Relaxed structures: ScTi2Ga4

One point defect at a time was put into ScTi2Ga4: Ga-on-Sc antisite; Ga vacancy; Sc-on-Ga antisite. The perfect cell has 28 atoms. Its lattice was held, and the atoms relaxed.

ScTi2Ga4 (I4/mmm), relaxed in r2SCAN:
{"group": "I4/mmm", "cell": {"a": 6.567, "c": 5.432}, "sites": [["Ga", "8h", 0.1994, 0.1994, 0.5], ["Sc", "2a", 0, 0, 0], ["Ti", "4d", 0, 0.5, 0.25]]}

ScTi2Ga4 (I4/mmm), relaxed in PBEsol:
{"group": "I4/mmm", "cell": {"a": 6.531, "c": 5.38}, "sites": [["Ga", "8h", 0.2, 0.2, 0.5], ["Sc", "2a", 0, 0, 0], ["Ti", "4d", 0, 0.5, 0.25]]}

A neutral Ga-on-Sc antisite in ScTi2Ga4 (I4/mmm), 28-atom cell, relaxed in r2SCAN:
{"group": "I4/mmm", "cell": {"a": 9.287, "c": 10.864}, "sites": [["Ga", "2a", 0, 0, 0], ["Ga", "8i", 0, 0.3052, 0], ["Ga", "8j", 0, 0.299, 0.5], ["Ga", "16n", 0, 0.2004, 0.2649], ["Sc", "2b", 0, 0, 0.5], ["Sc", "4d", 0, 0.5, 0.25], ["Ti", "16m", 0.2439, 0.2439, 0.127]]}

A neutral Ga-on-Sc antisite in ScTi2Ga4 (I4/mmm), 28-atom cell, relaxed in PBEsol:
{"group": "I4/mmm", "cell": {"a": 9.236, "c": 10.76}, "sites": [["Ga", "2a", 0, 0, 0], ["Ga", "8i", 0, 0.3049, 0], ["Ga", "8j", 0, 0.2981, 0.5], ["Ga", "16n", 0, 0.2008, 0.2623], ["Sc", "2b", 0, 0, 0.5], ["Sc", "4d", 0, 0.5, 0.25], ["Ti", "16m", 0.2451, 0.2451, 0.1269]]}

A neutral Ga vacancy in ScTi2Ga4 (I4/mmm), 28-atom cell, relaxed in r2SCAN:
{"group": "Imm2", "cell": {"a": 9.287, "b": 10.864, "c": 9.287}, "sites": [["Ga", "2a", 0, 0, 0.2996], ["Ga", "2b", 0, 0.5, 0.2978], ["Ga", "2b", 0, 0.5, 0.6945], ["Ga", "4c", 0.1958, 0, 0.5027], ["Ga", "4c", 0.2011, 0.5, 0.4979], ["Ga", "4d", 0, 0.2498, 0.8048], ["Ga", "4d", 0, 0.2573, 0.2006], ["Ga", "8e", 0.1994, 0.2543, 0.0011], ["Sc", "2a", 0, 0, 0.9906], ["Sc", "2b", 0, 0.5, 0.9942], ["Sc", "4d", 0, 0.2451, 0.5022], ["Ti", "8e", 0.2423, 0.1241, 0.7515], ["Ti", "8e", 0.2488, 0.1253, 0.2492]]}

A neutral Ga vacancy in ScTi2Ga4 (I4/mmm), 28-atom cell, relaxed in PBEsol:
{"group": "Imm2", "cell": {"a": 9.236, "b": 10.76, "c": 9.236}, "sites": [["Ga", "2a", 0, 0, 0.2961], ["Ga", "2b", 0, 0.5, 0.2978], ["Ga", "2b", 0, 0.5, 0.6961], ["Ga", "4c", 0.1949, 0, 0.5023], ["Ga", "4c", 0.2011, 0.5, 0.4984], ["Ga", "4d", 0, 0.2512, 0.8046], ["Ga", "4d", 0, 0.2571, 0.2015], ["Ga", "8e", 0.1998, 0.2538, 0.0012], ["Sc", "2a", 0, 0, 0.9882], ["Sc", "2b", 0, 0.5, 0.995], ["Sc", "4d", 0, 0.244, 0.5027], ["Ti", "8e", 0.2418, 0.1238, 0.7514], ["Ti", "8e", 0.2488, 0.1256, 0.2494]]}

A neutral Sc-on-Ga antisite in ScTi2Ga4 (I4/mmm), 28-atom cell, relaxed in r2SCAN:
{"group": "Imm2", "cell": {"a": 9.287, "b": 10.864, "c": 9.287}, "sites": [["Ga", "2a", 0, 0, 0.324], ["Ga", "2b", 0, 0.5, 0.2957], ["Ga", "2b", 0, 0.5, 0.6892], ["Ga", "4c", 0.1998, 0.5, 0.4976], ["Ga", "4c", 0.2128, 0, 0.4995], ["Ga", "4d", 0, 0.2385, 0.8034], ["Ga", "4d", 0, 0.2419, 0.1981], ["Ga", "8e", 0.1976, 0.2543, 0.9995], ["Sc", "2a", 0, 0, 0.0185], ["Sc", "2a", 0, 0, 0.6917], ["Sc", "2b", 0, 0.5, 0.9894], ["Sc", "4d", 0, 0.2594, 0.4988], ["Ti", "8e", 0.2429, 0.3713, 0.253], ["Ti", "8e", 0.2466, 0.377, 0.7467]]}

A neutral Sc-on-Ga antisite in ScTi2Ga4 (I4/mmm), 28-atom cell, relaxed in PBEsol:
{"group": "Imm2", "cell": {"a": 9.236, "b": 10.76, "c": 9.236}, "sites": [["Ga", "2a", 0, 0, 0.3233], ["Ga", "2b", 0, 0.5, 0.2946], ["Ga", "2b", 0, 0.5, 0.6899], ["Ga", "4c", 0.2004, 0.5, 0.4971], ["Ga", "4c", 0.2122, 0, 0.4997], ["Ga", "4d", 0, 0.2412, 0.8025], ["Ga", "4d", 0, 0.244, 0.1988], ["Ga", "8e", 0.198, 0.2537, 0.9994], ["Sc", "2a", 0, 0, 0.0204], ["Sc", "2a", 0, 0, 0.6942], ["Sc", "2b", 0, 0.5, 0.9889], ["Sc", "4d", 0, 0.2579, 0.499], ["Ti", "8e", 0.2447, 0.3712, 0.2524], ["Ti", "8e", 0.2474, 0.3771, 0.7468]]}
